Relaxed structures: Sn3N4

Biaxial strain was applied to Sn3N4 in the (0001) plane. Positive strain is tensile. The atoms and the rest of the lattice relaxed, so that the only stress is the imposed one.

Sn3N4 (P63/m), relaxed in SCAN (VASP):
{"group": "P6_3/m", "cell": {"a": 8.846, "c": 3.438}, "sites": [["N", "2d", "1/3", "2/3", 0.75], ["N", "6h", 0.0152, 0.3294, 0.25], ["Sn", "6h", 0.1579, 0.4076, 0.75]]}

Sn3N4 (P63/m), relaxed in revPBE+D3(BJ) (SIESTA):
{"group": "P6_3/m", "cell": {"a": 8.923, "c": 3.481}, "sites": [["N", "2d", "1/3", "2/3", 0.75], ["N", "6h", 0.0032, 0.3317, 0.25], ["Sn", "6h", 0.1472, 0.41, 0.75]]}

Sn3N4 (P63/m), -1% biaxial strain in the (0001) plane, relaxed in r2SCAN (VASP):
{"group": "P6_3/m", "cell": {"a": 8.768, "c": 3.459}, "sites": [["N", "2d", "1/3", "2/3", 0.75], ["N", "6h", 0.0147, 0.3285, 0.25], ["Sn", "6h", 0.1553, 0.407, 0.75]]}

Sn3N4 (P63/m), -1% biaxial strain in the (0001) plane, relaxed in PBE (VASP):
{"group": "P6_3/m", "cell": {"a": 8.853, "c": 3.489}, "sites": [["N", "2d", "1/3", "2/3", 0.75], ["N", "6h", 0.0148, 0.3288, 0.25], ["Sn", "6h", 0.1556, 0.407, 0.75]]}

Sn3N4 (P63/m), -1% biaxial strain in the (0001) plane, relaxed in SCAN (VASP):
{"group": "P6_3/m", "cell": {"a": 8.756, "c": 3.46}, "sites": [["N", "2d", "1/3", "2/3", 0.75], ["N", "6h", 0.0136, 0.3287, 0.25], ["Sn", "6h", 0.1544, 0.4073, 0.75]]}

Sn3N4 (P63/m), -1% biaxial strain in the (0001) plane, relaxed in revPBE+D3(BJ) (SIESTA):
{"group": "P6_3/m", "cell": {"a": 8.836, "c": 3.501}, "sites": [["N", "2d", "1/3", "2/3", 0.75], ["N", "6h", 0.0016, 0.3305, 0.25], ["Sn", "6h", 0.1438, 0.4098, 0.75]]}

Sn3N4 (P63/m), -2% biaxial strain in the (0001) plane, relaxed in r2SCAN (VASP):
{"group": "P6_3/m", "cell": {"a": 8.68, "c": 3.481}, "sites": [["N", "2d", "1/3", "2/3", 0.75], ["N", "6h", 0.0125, 0.3275, 0.25], ["Sn", "6h", 0.1512, 0.4066, 0.75]]}

Sn3N4 (P63/m), -2% biaxial strain in the (0001) plane, relaxed in PBE (VASP):
{"group": "P6_3/m", "cell": {"a": 8.763, "c": 3.51}, "sites": [["N", "2d", "1/3", "2/3", 0.75], ["N", "6h", 0.0123, 0.3277, 0.25], ["Sn", "6h", 0.1513, 0.4068, 0.75]]}

Sn3N4 (P63/m), -2% biaxial strain in the (0001) plane, relaxed in SCAN (VASP):
{"group": "P6_3/m", "cell": {"a": 8.668, "c": 3.481}, "sites": [["N", "2d", "1/3", "2/3", 0.75], ["N", "6h", 0.0112, 0.3274, 0.25], ["Sn", "6h", 0.1501, 0.407, 0.75]]}

Sn3N4 (P63/m), -2% biaxial strain in the (0001) plane, relaxed in revPBE+D3(BJ) (SIESTA):
{"group": "P6_3/m", "cell": {"a": 8.747, "c": 3.522}, "sites": [["N", "2d", "1/3", "2/3", 0.75], ["N", "6h", 0.0005, 0.3292, 0.25], ["Sn", "6h", 0.1407, 0.4095, 0.75]]}

Sn3N4 (P63/m), -3% biaxial strain in the (0001) plane, relaxed in r2SCAN (VASP):
{"group": "P6_3/m", "cell": {"a": 8.591, "c": 3.505}, "sites": [["N", "2d", "1/3", "2/3", 0.75], ["N", "6h", 0.011, 0.3265, 0.25], ["Sn", "6h", 0.1473, 0.4061, 0.75]]}

Sn3N4 (P63/m), -3% biaxial strain in the (0001) plane, relaxed in PBE (VASP):
{"group": "P6_3/m", "cell": {"a": 8.674, "c": 3.533}, "sites": [["N", "2d", "1/3", "2/3", 0.75], ["N", "6h", 0.0105, 0.3266, 0.25], ["Sn", "6h", 0.1473, 0.4063, 0.75]]}

Sn3N4 (P63/m), -3% biaxial strain in the (0001) plane, relaxed in SCAN (VASP):
{"group": "P6_3/m", "cell": {"a": 8.579, "c": 3.506}, "sites": [["N", "2d", "1/3", "2/3", 0.75], ["N", "6h", 0.0095, 0.3263, 0.25], ["Sn", "6h", 0.146, 0.4065, 0.75]]}

Sn3N4 (P63/m), -3% biaxial strain in the (0001) plane, relaxed in revPBE+D3(BJ) (SIESTA):
{"group": "P6_3/m", "cell": {"a": 8.658, "c": 3.547}, "sites": [["N", "2d", "1/3", "2/3", 0.75], ["N", "6h", 0.0002, 0.6721, 0.75], ["Sn", "6h", 0.1376, 0.4089, 0.75]]}

Sn3N4 (P63/m), -3% biaxial strain in the (0001) plane, other dimensions held, relaxed in r2SCAN (VASP):
{"group": "P6_3/m", "cell": {"a": 8.591, "c": 3.439}, "sites": [["N", "2d", "1/3", "2/3", 0.75], ["N", "6h", 0.0063, 0.3259, 0.25], ["Sn", "6h", 0.1455, 0.4078, 0.75]]}

Sn3N4 (P63/m), -3% biaxial strain in the (0001) plane, other dimensions held, relaxed in PBE (VASP):
{"group": "P6_3/m", "cell": {"a": 8.674, "c": 3.47}, "sites": [["N", "2d", "1/3", "2/3", 0.75], ["N", "6h", 0.006, 0.326, 0.25], ["Sn", "6h", 0.1454, 0.4079, 0.75]]}

Sn3N4 (P63/m), -3% biaxial strain in the (0001) plane, other dimensions held, relaxed in SCAN (VASP):
{"group": "P6_3/m", "cell": {"a": 8.579, "c": 3.438}, "sites": [["N", "2d", "1/3", "2/3", 0.75], ["N", "6h", 0.0042, 0.326, 0.25], ["Sn", "6h", 0.1438, 0.4084, 0.75]]}

Sn3N4 (P63/m), -3% biaxial strain in the (0001) plane, other dimensions held, relaxed in revPBE+D3(BJ) (SIESTA):
{"group": "P6_3/m", "cell": {"a": 8.658, "c": 3.481}, "sites": [["N", "2d", "1/3", "2/3", 0.75], ["N", "6h", 0.004, 0.6729, 0.75], ["Sn", "6h", 0.1366, 0.4104, 0.75]]}
